Relaxed structures: BaPtPd2

One point defect at a time was put into BaPtPd2: Pd vacancy; N interstitial. The perfect cell has 36 atoms. Its lattice was held, and the atoms relaxed.

BaPtPd2 (C2/m), relaxed in r2SCAN:
{"group": "C2/m", "cell": {"a": 9.777, "b": 5.645, "c": 9.465, "beta": 110.14}, "sites": [["Ba", "2a", 0, 0, 0], ["Ba", "4i", 0.1394, 0, 0.418], ["Pd", "4i", 0.0812, 0.5, 0.2431], ["Pd", "8j", 0.1689, 0.2498, 0.7566], ["Pt", "2d", 0, 0.5, 0.5], ["Pt", "4i", 0.1685, 0.5, 0.0042]]}

BaPtPd2 (C2/m), relaxed in PBEsol:
{"group": "C2/m", "cell": {"a": 9.639, "b": 5.565, "c": 9.384, "beta": 110.02}, "sites": [["Ba", "2a", 0, 0, 0], ["Ba", "4i", 0.1397, 0, 0.419], ["Pd", "4i", 0.0817, 0.5, 0.2445], ["Pd", "8j", 0.1685, 0.2498, 0.7555], ["Pt", "2d", 0, 0.5, 0.5], ["Pt", "4i", 0.1681, 0.5, 0.004]]}

A neutral Pd vacancy in BaPtPd2 (C2/m), 36-atom cell, relaxed in r2SCAN:
35
Lattice="-2.8224 1.6295 8.8862 8.4671 -4.8885 0 0 9.7769 0" pbc="T T T"
Ba -0.001 0.001 0.016
Pt 2.861 1.66 0.04
Pt -0.007 6.469 0.04
Pt 3.054 -1.763 0.052
Pt 5.423 -3.131 0.154
Pd 7.096 -2.498 2.136
Pd 2.78 -0.008 2.126
Pd 5.711 4.881 2.136
Pd 1.397 7.373 2.126
Pd 4.244 2.443 2.197
Pd 7.051 2.415 2.16
Pd 1.434 2.463 2.16
Pd 0.006 4.88 2.197
Ba 5.563 -0.121 3.61
Ba 2.886 5.02 3.61
Ba -0.005 0.003 3.756
Pt 2.764 -1.596 4.431
Pt 0.003 3.236 4.451
Pt 5.666 3.268 4.451
Ba 2.841 1.678 5.146
Ba -0.033 6.477 5.146
Ba 5.656 -3.266 5.193
Pd 1.406 -0.812 6.669
Pd 5.64 1.618 6.687
Pd -1.436 4.042 6.729
Pd 1.419 4.084 6.687
Pd 4.248 4.111 6.729
Pd 4.207 -0.829 6.758
Pd -0.003 1.611 6.805
Pd 2.822 6.548 6.758
Pd -1.397 8.974 6.805
Pt 5.636 0.029 8.848
Ba 2.85 1.677 8.84
Pt 2.793 4.882 8.848
Ba -0.027 6.471 8.84

A neutral Pd vacancy in BaPtPd2 (C2/m), 36-atom cell, relaxed in PBEsol:
35
Lattice="-2.7826 1.6065 8.8165 8.3479 -4.8196 0 0 9.6393 0" pbc="T T T"
Pt 2.985 -1.723 0.05
Ba 0 0 0.013
Pt 2.821 1.643 0.038
Pt 8.335 1.555 0.038
Pt 5.371 -3.101 0.134
Pd 6.997 -2.462 2.127
Pd 2.744 -0.007 2.124
Pd 5.631 4.811 2.127
Pd 1.378 7.266 2.124
Pd 1.415 2.428 2.156
Pd 4.184 2.409 2.192
Pd 6.952 2.38 2.156
Pd 0.006 4.811 2.192
Ba 5.489 -0.113 3.595
Ba 2.843 4.943 3.595
Ba -0.005 0.003 3.731
Pt 2.726 -1.574 4.399
Pt 0.002 3.189 4.416
Pt 5.587 3.223 4.416
Ba 5.571 -3.216 5.134
Ba 2.798 1.646 5.102
Ba -0.026 6.393 5.102
Pd 1.382 -0.798 6.618
Pd 5.561 1.596 6.624
Pd 1.398 4.026 6.624
Pd 4.152 -0.817 6.699
Pd -0.006 1.593 6.736
Pd -1.414 3.989 6.663
Pd 4.186 4.05 6.663
Pd 2.784 6.452 6.699
Pd -1.383 8.848 6.736
Pt 5.565 0.033 8.782
Ba 2.804 1.644 8.773
Pt 2.754 4.804 8.782
Ba -0.022 6.388 8.773

A neutral N interstitial in BaPtPd2 (C2/m), 36-atom cell, relaxed in r2SCAN:
37
Lattice="-2.8224 1.6295 8.8862 8.4671 -4.8885 0 0 9.7769 0" pbc="T T T"
Ba 0.014 0.068 0.025
Pt 0.141 3.217 0.007
Ba 2.881 4.869 0.036
Pt 2.668 8.067 0.02
Pt 2.77 1.77 0.079
Pt 5.754 6.388 0.091
Pt 0.231 6.681 0.082
Ba 5.823 0.101 0.199
Pd 4.287 -2.432 2.16
Pd 7.103 -2.395 2.196
Pd 2.875 0.027 2.171
Pd 4.29 2.456 2.185
Pd 7.118 2.484 2.185
Pd 0.061 4.939 2.16
Pd 1.464 2.473 2.27
Pd 5.697 4.897 2.271
Pd 1.479 7.362 2.318
Ba 0.059 0.039 3.723
Ba 2.864 4.885 3.74
Ba 5.659 0.028 3.763
Pt 0.018 3.324 4.439
Pt 2.912 -1.602 4.456
Pt 5.656 3.241 4.472
Ba 5.644 -3.251 5.143
Ba 0.001 6.511 5.157
Ba 2.869 1.659 5.283
Pd -1.383 8.978 6.624
Pd -0.055 1.819 6.699
Pd -1.406 4.144 6.68
Pd 2.881 6.492 6.666
Pd 1.548 8.821 6.719
Pd 4.293 -0.798 6.783
Pd 5.677 1.671 6.818
Pd 1.454 4.117 6.767
Pd 4.284 4.084 6.783
N 1.11 0.648 7.69
Pt 2.863 5.021 8.877

A neutral N interstitial in BaPtPd2 (C2/m), 36-atom cell, relaxed in PBEsol:
37
Lattice="-2.7826 1.6065 8.8165 8.3479 -4.8196 0 0 9.6393 0" pbc="T T T"
Ba 0.016 0.059 0.027
Pt 0.128 3.169 0.009
Ba 2.835 4.809 0.036
Pt 2.656 7.972 0.025
Pt 2.75 1.746 0.075
Pt 5.676 6.313 0.083
Pt 0.203 6.575 0.073
Ba 5.743 0.097 0.216
Pd 4.228 -2.399 2.152
Pd 7.006 -2.368 2.191
Pd 2.833 0.029 2.165
Pd 4.226 2.424 2.187
Pd 7.016 2.45 2.18
Pd 0.062 4.868 2.152
Pd 1.444 2.439 2.254
Pd 5.616 4.831 2.253
Pd 1.453 7.259 2.291
Ba 0.057 0.038 3.704
Ba 5.584 0.028 3.742
Ba 2.824 4.821 3.719
Pt 2.873 -1.583 4.419
Pt 5.576 3.198 4.441
Pt 0.019 3.278 4.406
Ba 5.567 -3.209 5.097
Ba 0.001 6.424 5.108
Ba 2.825 1.633 5.236
Pd -0.07 1.788 6.639
Pd -1.383 4.093 6.625
Pd 2.847 6.397 6.614
Pd -1.361 8.852 6.579
Pd 4.234 -0.793 6.713
Pd 4.219 4.024 6.72
Pd 1.428 4.063 6.697
Pd 1.515 8.688 6.655
Pd 5.594 1.644 6.755
N 1.125 0.657 7.607
Pt 2.811 4.932 8.812
